Relaxed structures: Mg2NF

In Mg2NF, one N atom in 10 was replaced by P or As. All runs used one cell of 40 atoms, in which the atoms and the lattice relaxed.

Mg2NF (I41/amd), relaxed in HSE06 (VASP):
{"group": "I4_1/amd", "origin": 2, "cell": {"a": 4.166, "c": 10.071}, "sites": [["F", "4b", 0, 0.25, 0.375], ["Mg", "8e", 0, 0.25, 0.0869], ["N", "4a", 0, 0.25, 0.875]]}

P substituting for N in Mg2NF (I41/amd), 1 in 10, relaxed in HSE06 (VASP):
{"group": "I-4", "cell": {"a": 9.47, "c": 10.25}, "sites": [["F", "2a", 0, 0, 0], ["F", "2d", 0, 0.5, 0.75], ["F", "8g", 0.0975, 0.3035, 0.524], ["F", "8g", 0.103, 0.8092, 0.2573], ["Mg", "4e", 0, 0, 0.2901], ["Mg", "4f", 0, 0.5, 0.0094], ["Mg", "8g", 0.0927, 0.7985, 0.9642], ["Mg", "8g", 0.1017, 0.2955, 0.7823], ["Mg", "8g", 0.1031, 0.8021, 0.5416], ["Mg", "8g", 0.1133, 0.2867, 0.1974], ["N", "2b", 0, 0, 0.5], ["N", "8g", 0.0987, 0.7997, 0.7518], ["N", "8g", 0.1056, 0.2944, 0.9919], ["P", "2c", 0, 0.5, 0.25]]}

P substituting for N in Mg2NF (I41/amd), 1 in 10, relaxed in PBEsol (VASP):
{"group": "I-4", "cell": {"a": 9.506, "c": 10.174}, "sites": [["F", "2a", 0, 0, 0], ["F", "2d", 0, 0.5, 0.75], ["F", "8g", 0.0977, 0.303, 0.5262], ["F", "8g", 0.1016, 0.8082, 0.2564], ["Mg", "4e", 0, 0, 0.2889], ["Mg", "4f", 0, 0.5, 0.007], ["Mg", "8g", 0.0929, 0.7985, 0.9656], ["Mg", "8g", 0.1021, 0.2953, 0.7802], ["Mg", "8g", 0.1033, 0.802, 0.5398], ["Mg", "8g", 0.1109, 0.2855, 0.1991], ["N", "2b", 0, 0, 0.5], ["N", "8g", 0.0983, 0.7999, 0.7516], ["N", "8g", 0.1055, 0.2945, 0.9918], ["P", "2c", 0, 0.5, 0.25]]}

P substituting for N in Mg2NF (I41/amd), 1 in 10, relaxed in r2SCAN (VASP):
{"group": "I-4", "cell": {"a": 9.462, "c": 10.213}, "sites": [["F", "2a", 0, 0, 0], ["F", "2d", 0, 0.5, 0.75], ["F", "8g", 0.0974, 0.3036, 0.5254], ["F", "8g", 0.1032, 0.8091, 0.2584], ["Mg", "4e", 0, 0, 0.2899], ["Mg", "4f", 0, 0.5, 0.0084], ["Mg", "8g", 0.0927, 0.7988, 0.9644], ["Mg", "8g", 0.1018, 0.2955, 0.7812], ["Mg", "8g", 0.1033, 0.8022, 0.541], ["Mg", "8g", 0.1132, 0.2868, 0.1979], ["N", "2b", 0, 0, 0.5], ["N", "8g", 0.0987, 0.8, 0.7517], ["N", "8g", 0.1056, 0.2943, 0.9917], ["P", "2c", 0, 0.5, 0.25]]}

As substituting for N in Mg2NF (I41/amd), 1 in 10, relaxed in HSE06 (VASP):
{"group": "I-4", "cell": {"a": 9.507, "c": 10.296}, "sites": [["As", "2c", 0, 0.5, 0.25], ["F", "2a", 0, 0, 0], ["F", "2d", 0, 0.5, 0.75], ["F", "8g", 0.0965, 0.3055, 0.5273], ["F", "8g", 0.1064, 0.8112, 0.2641], ["Mg", "4e", 0, 0, 0.2907], ["Mg", "4f", 0, 0.5, 0.0049], ["Mg", "8g", 0.0906, 0.7985, 0.9645], ["Mg", "8g", 0.1013, 0.2953, 0.7813], ["Mg", "8g", 0.1036, 0.8028, 0.543], ["Mg", "8g", 0.1214, 0.2875, 0.1939], ["N", "2b", 0, 0, 0.5], ["N", "8g", 0.0986, 0.7998, 0.7526], ["N", "8g", 0.1075, 0.2932, 0.9901]]}

As substituting for N in Mg2NF (I41/amd), 1 in 10, relaxed in PBEsol (VASP):
{"group": "I-4", "cell": {"a": 9.539, "c": 10.202}, "sites": [["As", "2c", 0, 0.5, 0.25], ["F", "2a", 0, 0, 0], ["F", "2d", 0, 0.5, 0.75], ["F", "8g", 0.0971, 0.3044, 0.5299], ["F", "8g", 0.1031, 0.8097, 0.2601], ["Mg", "4e", 0, 0, 0.2893], ["Mg", "4f", 0, 0.5, 0.0022], ["Mg", "8g", 0.0912, 0.7983, 0.966], ["Mg", "8g", 0.1022, 0.2947, 0.7793], ["Mg", "8g", 0.1034, 0.8023, 0.5407], ["Mg", "8g", 0.1153, 0.2844, 0.1965], ["N", "2b", 0, 0, 0.5], ["N", "8g", 0.0979, 0.7998, 0.7521], ["N", "8g", 0.1069, 0.2934, 0.9903]]}

As substituting for N in Mg2NF (I41/amd), 1 in 10, relaxed in r2SCAN (VASP):
{"group": "I-4", "cell": {"a": 9.498, "c": 10.253}, "sites": [["As", "2c", 0, 0.5, 0.25], ["F", "2a", 0, 0, 0], ["F", "2d", 0, 0.5, 0.75], ["F", "8g", 0.0964, 0.3057, 0.5291], ["F", "8g", 0.1072, 0.8112, 0.2666], ["Mg", "4e", 0, 0, 0.2905], ["Mg", "4f", 0, 0.5, 0.0037], ["Mg", "8g", 0.0905, 0.7988, 0.9646], ["Mg", "8g", 0.1013, 0.2953, 0.78], ["Mg", "8g", 0.1037, 0.803, 0.5422], ["Mg", "8g", 0.1221, 0.2882, 0.1942], ["N", "2b", 0, 0, 0.5], ["N", "8g", 0.0986, 0.8001, 0.7525], ["N", "8g", 0.1075, 0.293, 0.9897]]}
